Relaxed structures: Ba3NBi

The amount of C in Ba3NBi was varied, by putting it in place of one N atom in cells of 35 and 20 atoms. In each cell the atoms and the lattice relaxed.

Ba3NBi (Pm-3m), relaxed in PBEsol (Quantum ESPRESSO):
{"group": "Pm-3m", "cell": {"a": 5.494}, "sites": [["Ba", "3c", 0, 0.5, 0.5], ["Bi", "1a", 0, 0, 0], ["N", "1b", 0.5, 0.5, 0.5]]}

C substituting for N in Ba3NBi (Pm-3m), 14.3% C, spin-polarized, relaxed in PBEsol (Quantum ESPRESSO):
{"group": "R-3", "cell": {"a": 20.604, "c": 9.532}, "sites": [["Ba", "9e", 0, 0.5, 0], ["Ba", "18f", 0.0232, 0.6195, 0.3332], ["Ba", "18f", 0.0237, 0.1208, 0.3291], ["Ba", "18f", 0.0726, 0.8572, 0.999], ["Bi", "3a", 0, 0, 0], ["Bi", "18f", 0.0477, 0.2389, 0.6676], ["C", "3b", 0, 0, 0.5], ["N", "18f", 0.048, 0.2387, 0.1666]]}

C substituting for N in Ba3NBi (Pm-3m), 25% C, spin-polarized, relaxed in PBEsol (Quantum ESPRESSO):
{"group": "Im-3m", "cell": {"a": 11.025}, "sites": [["Ba", "12d", 0, 0.25, 0.5], ["Ba", "12e", 0, 0, 0.2539], ["Bi", "8c", 0.25, 0.25, 0.25], ["C", "2a", 0, 0, 0], ["N", "6b", 0, 0, 0.5]]}
